Relaxed structures: Ba6GeN2Te

Biaxial strain was applied to Ba6GeN2Te in the (0001) plane. Positive strain is tensile. The atoms and the rest of the lattice relaxed, so that the only stress is the imposed one.

Ba6GeN2Te (P-6m2), unstable to distortion according to a learned potential, relaxed in PBE (VASP):
{"group": "P-6m2", "cell": {"a": 7.624, "c": 6.736}, "sites": [["Ba", "3j", 0.342, 0.171, 0], ["Ba", "3k", 0.5089, 0.0177, 0.5], ["Ge", "1b", 0, 0, 0.5], ["N", "2i", "2/3", "1/3", 0.2467], ["Te", "1c", "1/3", "2/3", 0]]}

Ba6GeN2Te (P-6m2), -1% biaxial strain in the (0001) plane, relaxed in PBE (VASP):
{"group": "P-6m2", "cell": {"a": 7.547, "c": 6.746}, "sites": [["Ba", "3j", 0.3403, 0.1702, 0], ["Ba", "3k", 0.5079, 0.0159, 0.5], ["Ge", "1b", 0, 0, 0.5], ["N", "2i", "2/3", "1/3", 0.2465], ["Te", "1c", "1/3", "2/3", 0]]}

Ba6GeN2Te (P-6m2), -0.5% biaxial strain in the (0001) plane, relaxed in PBE (VASP):
{"group": "P-6m2", "cell": {"a": 7.585, "c": 6.741}, "sites": [["Ba", "3j", 0.3412, 0.1706, 0], ["Ba", "3k", 0.5084, 0.0168, 0.5], ["Ge", "1b", 0, 0, 0.5], ["N", "2i", "2/3", "1/3", 0.2466], ["Te", "1c", "1/3", "2/3", 0]]}

Ba6GeN2Te (P-6m2), +0.5% biaxial strain in the (0001) plane, relaxed in PBE (VASP):
{"group": "P-6m2", "cell": {"a": 7.661, "c": 6.731}, "sites": [["Ba", "3j", 0.3429, 0.1714, 0], ["Ba", "3k", 0.5093, 0.0186, 0.5], ["Ge", "1b", 0, 0, 0.5], ["N", "2i", "2/3", "1/3", 0.2469], ["Te", "1c", "1/3", "2/3", 0]]}

Ba6GeN2Te (P-6m2), +1% biaxial strain in the (0001) plane, relaxed in PBE (VASP):
{"group": "P-6m2", "cell": {"a": 7.699, "c": 6.726}, "sites": [["Ba", "3j", 0.3437, 0.1719, 0], ["Ba", "3k", 0.5098, 0.0195, 0.5], ["Ge", "1b", 0, 0, 0.5], ["N", "2i", "2/3", "1/3", 0.247], ["Te", "1c", "1/3", "2/3", 0]]}

Ba6GeN2Te (P-6m2), +1% biaxial strain in the (0001) plane, other dimensions held, relaxed in PBE (VASP):
{"group": "P-6m2", "cell": {"a": 7.699, "c": 6.736}, "sites": [["Ba", "3j", 0.3438, 0.1719, 0], ["Ba", "3k", 0.5098, 0.0196, 0.5], ["Ge", "1b", 0, 0, 0.5], ["N", "2i", "2/3", "1/3", 0.247], ["Te", "1c", "1/3", "2/3", 0]]}
